Computed properties of MgTiCl3 (Cmcm)

This crystal was modelled from MgZrCl3 (Cmcm; itself made from ZrCoH3 by substitution) by replacing Zr by Ti.

We optimised the atoms and lattice with plane-wave PBE in VASP, keeping the symmetry. We then ran PBEsol (GPAW) on the result.

Computing times, on virtual CPUs of a shared server
Method | k-points | One run
PBE (VASP) | 7×7×5 | 3.1 min on 6 CPUs
One run is the wall time to compute the 10-atom cell from scratch, at fixed geometry with those k-points, plus any analysis of its bands, orbitals and charges, which differs between methods.

A machine-learned potential finds that this structure, once disturbed, distorts and gains at least 243 meV per atom. The density of states is a broadened average over interpolated bands, and can be 20% or more from the value at the Fermi level itself. The orbitals' densities at the program's own Fermi level add up to more than the PBE density of states. Two such values in three are over 10% too low, and some by half. PBE often misses the gap of magnetic compounds like this one. Bulk MgTiCl3 was computed with parallel spins. At its relaxed geometry under PBE, one antiparallel start ends about 15 meV per magnetic atom higher, and no other order was tried.

The crystal is orthorhombic (Cmcm). Its primitive cell in POSCAR format:
MgTiCl3
1.0
2.3915 -6.3959 0
2.3915 6.3959 0
0 0 7.1529
Mg Cl Ti
2 6 2
Direct
0.0175 0.9825 0.75
0.9825 0.0175 0.25
0.5279 0.4721 0.75
0.1474 0.8526 0.4775
0.1474 0.8526 0.0225
0.8526 0.1474 0.9775
0.8526 0.1474 0.5225
0.4721 0.5279 0.25
0.6707 0.3293 0.25
0.3293 0.6707 0.75

Property | PBE | PBEsol
Formation energy (eV/atom) | −1.001 | n/a
Spin moment per atom (μB) | 0.59 | 0.59
Volume per atom (Å³) | 21.88 | n/a
Density of states at E_F (states/eV per atom) | 0.29 | 0.36

It has no band gap in PBE, and the states at the Fermi level are mainly Ti d. Local-orbital PBEsol in the program SIESTA disagrees on the density of states at E_F, giving 0.62 states/eV per atom. The machine-learned potential MACE-MPA-0 has no result, as its cell changes shape by over a third as it relaxes.